Relaxed structures: Sc3AlSi2

Shear strain was applied to Sc3AlSi2 between [100] and [010]. The strain is the decrease of the right angle between them, in hundredths of a radian. Indices refer to the conventional cell of the ordered crystal (Immm). On the tetragonal axes of the simpler crystal in which Al and Sc aren't told apart, [010] is of the type <100> and [100] is of the type <100>. Only the atoms relaxed in the strained cells.

Sc3AlSi2 (Immm), relaxed in PBEsol (our DFT code):
{"group": "Immm", "cell": {"a": 3.835, "b": 4.037, "c": 14.197}, "sites": [["Al", "2c", 0, 0, 0.5], ["Sc", "2a", 0, 0, 0], ["Sc", "4j", 0, 0.5, 0.3256], ["Si", "4j", 0, 0.5, 0.1329]]}

Sc3AlSi2 (Immm), relaxed in optPBE-vdW (VASP):
{"group": "Immm", "cell": {"a": 3.89, "b": 4.079, "c": 14.347}, "sites": [["Al", "2c", 0, 0, 0.5], ["Sc", "2a", 0, 0, 0], ["Sc", "4j", 0, 0.5, 0.3257], ["Si", "4j", 0, 0.5, 0.1336]]}

Sc3AlSi2 (Immm), relaxed in r2SCAN+rVV10 (our DFT code):
{"group": "Immm", "cell": {"a": 3.86, "b": 4.065, "c": 14.263}, "sites": [["Al", "2c", 0, 0, 0.5], ["Sc", "2a", 0, 0, 0], ["Sc", "4j", 0, 0.5, 0.3257], ["Si", "4j", 0, 0.5, 0.1327]]}

Sc3AlSi2 (Immm), relaxed in HSE06 (our DFT code):
{"group": "Immm", "cell": {"a": 3.866, "b": 4.061, "c": 14.298}, "sites": [["Al", "2c", 0, 0, 0.5], ["Sc", "2a", 0, 0, 0], ["Sc", "4j", 0, 0.5, 0.3249], ["Si", "4j", 0, 0.5, 0.1327]]}

Sc3AlSi2 (Immm), relaxed in LDA (CP2K):
{"group": "Immm", "cell": {"a": 3.799, "b": 3.997, "c": 14.051}, "sites": [["Al", "2c", 0, 0, 0.5], ["Sc", "2a", 0, 0, 0], ["Sc", "4j", 0, 0.5, 0.3261], ["Si", "4j", 0, 0.5, 0.1332]]}

Sc3AlSi2 (Immm), +1.12% shear strain between [100] and [010], relaxed in r2SCAN (our DFT code):
{"group": "C2/m", "cell": {"a": 5.587, "b": 14.289, "c": 3.871, "beta": 133.22}, "sites": [["Al", "2b", 0, 0.5, 0], ["Sc", "2a", 0, 0, 0], ["Sc", "4h", 0, 0.1743, 0.5], ["Si", "4h", 0, 0.3673, 0.5]]}

Sc3AlSi2 (Immm), +1.12% shear strain between [100] and [010], relaxed in PBEsol (our DFT code):
{"group": "C2/m", "cell": {"a": 5.537, "b": 14.197, "c": 3.835, "beta": 133.19}, "sites": [["Al", "2b", 0, 0.5, 0], ["Sc", "2a", 0, 0, 0], ["Sc", "4h", 0, 0.1744, 0.5], ["Si", "4h", 0, 0.3671, 0.5]]}

Sc3AlSi2 (Immm), +1.12% shear strain between [100] and [010], relaxed in optPBE-vdW (VASP):
{"group": "C2/m", "cell": {"a": 5.605, "b": 14.347, "c": 3.89, "beta": 133.31}, "sites": [["Al", "2b", 0, 0.5, 0], ["Sc", "2a", 0, 0, 0], ["Sc", "4h", 0, 0.1743, 0.5], ["Si", "4h", 0, 0.3665, 0.5]]}

Sc3AlSi2 (Immm), +1.12% shear strain between [100] and [010], relaxed in r2SCAN+rVV10 (our DFT code):
{"group": "C2/m", "cell": {"a": 5.574, "b": 14.262, "c": 3.86, "beta": 133.18}, "sites": [["Al", "2b", 0, 0.5, 0], ["Sc", "2a", 0, 0, 0], ["Sc", "4h", 0, 0.1743, 0.5], ["Si", "4h", 0, 0.3673, 0.5]]}

Sc3AlSi2 (Immm), +1.12% shear strain between [100] and [010], relaxed in HSE06 (our DFT code):
{"group": "C2/m", "cell": {"a": 5.576, "b": 14.298, "c": 3.867, "beta": 133.26}, "sites": [["Al", "2b", 0, 0.5, 0], ["Sc", "2a", 0, 0, 0], ["Sc", "4h", 0, 0.1752, 0.5], ["Si", "4h", 0, 0.3673, 0.5]]}

Sc3AlSi2 (Immm), +2.25% shear strain between [100] and [010], relaxed in r2SCAN (our DFT code):
{"group": "C2/m", "cell": {"a": 5.555, "b": 14.289, "c": 3.871, "beta": 132.87}, "sites": [["Al", "2b", 0, 0.5, 0], ["Sc", "2a", 0, 0, 0], ["Sc", "4h", 0, 0.1743, 0.5], ["Si", "4h", 0, 0.3674, 0.5]]}

Sc3AlSi2 (Immm), +2.25% shear strain between [100] and [010], relaxed in PBEsol (our DFT code):
{"group": "C2/m", "cell": {"a": 5.506, "b": 14.197, "c": 3.836, "beta": 132.85}, "sites": [["Al", "2b", 0, 0.5, 0], ["Sc", "2a", 0, 0, 0], ["Sc", "4h", 0, 0.1744, 0.5], ["Si", "4h", 0, 0.3671, 0.5]]}

Sc3AlSi2 (Immm), +2.25% shear strain between [100] and [010], relaxed in optPBE-vdW (VASP):
{"group": "C2/m", "cell": {"a": 5.573, "b": 14.347, "c": 3.89, "beta": 132.97}, "sites": [["Al", "2b", 0, 0.5, 0], ["Sc", "2a", 0, 0, 0], ["Sc", "4h", 0, 0.1743, 0.5], ["Si", "4h", 0, 0.3665, 0.5]]}

Sc3AlSi2 (Immm), +2.25% shear strain between [100] and [010], relaxed in r2SCAN+rVV10 (our DFT code):
{"group": "C2/m", "cell": {"a": 5.543, "b": 14.262, "c": 3.861, "beta": 132.84}, "sites": [["Al", "2b", 0, 0.5, 0], ["Sc", "2a", 0, 0, 0], ["Sc", "4h", 0, 0.1743, 0.5], ["Si", "4h", 0, 0.3673, 0.5]]}

Sc3AlSi2 (Immm), +2.25% shear strain between [100] and [010], relaxed in HSE06 (our DFT code):
{"group": "C2/m", "cell": {"a": 5.544, "b": 14.298, "c": 3.867, "beta": 132.92}, "sites": [["Al", "2b", 0, 0.5, 0], ["Sc", "2a", 0, 0, 0], ["Sc", "4h", 0, 0.1752, 0.5], ["Si", "4h", 0, 0.3674, 0.5]]}

Sc3AlSi2 (Immm), +3.38% shear strain between [100] and [010], relaxed in r2SCAN (our DFT code):
{"group": "C2/m", "cell": {"a": 5.523, "b": 14.289, "c": 3.872, "beta": 132.53}, "sites": [["Al", "2b", 0, 0.5, 0], ["Sc", "2a", 0, 0, 0], ["Sc", "4h", 0, 0.1743, 0.5], ["Si", "4h", 0, 0.3674, 0.5]]}

Sc3AlSi2 (Immm), +3.38% shear strain between [100] and [010], relaxed in PBEsol (our DFT code):
{"group": "C2/m", "cell": {"a": 5.475, "b": 14.197, "c": 3.836, "beta": 132.51}, "sites": [["Al", "2b", 0, 0.5, 0], ["Sc", "2a", 0, 0, 0], ["Sc", "4h", 0, 0.1745, 0.5], ["Si", "4h", 0, 0.3671, 0.5]]}

Sc3AlSi2 (Immm), +3.38% shear strain between [100] and [010], relaxed in optPBE-vdW (VASP):
{"group": "C2/m", "cell": {"a": 5.542, "b": 14.347, "c": 3.891, "beta": 132.63}, "sites": [["Al", "2b", 0, 0.5, 0], ["Sc", "2a", 0, 0, 0], ["Sc", "4h", 0, 0.1744, 0.5], ["Si", "4h", 0, 0.3665, 0.5]]}

Sc3AlSi2 (Immm), +3.38% shear strain between [100] and [010], relaxed in r2SCAN+rVV10 (our DFT code):
{"group": "C2/m", "cell": {"a": 5.511, "b": 14.262, "c": 3.861, "beta": 132.5}, "sites": [["Al", "2b", 0, 0.5, 0], ["Sc", "2a", 0, 0, 0], ["Sc", "4h", 0, 0.1744, 0.5], ["Si", "4h", 0, 0.3673, 0.5]]}

Sc3AlSi2 (Immm), +3.38% shear strain between [100] and [010], relaxed in HSE06 (our DFT code):
{"group": "C2/m", "cell": {"a": 5.513, "b": 14.298, "c": 3.867, "beta": 132.58}, "sites": [["Al", "2b", 0, 0.5, 0], ["Sc", "2a", 0, 0, 0], ["Sc", "4h", 0, 0.1752, 0.5], ["Si", "4h", 0, 0.3674, 0.5]]}

Sc3AlSi2 (Immm), +3.38% shear strain between [100] and [010], relaxed in LDA (CP2K):
{"group": "C2/m", "cell": {"a": 5.421, "b": 14.051, "c": 3.799, "beta": 132.52}, "sites": [["Al", "2b", 0, 0.5, 0], ["Sc", "2a", 0, 0, 0], ["Sc", "4h", 0, 0.174, 0.5], ["Si", "4h", 0, 0.3669, 0.5]]}
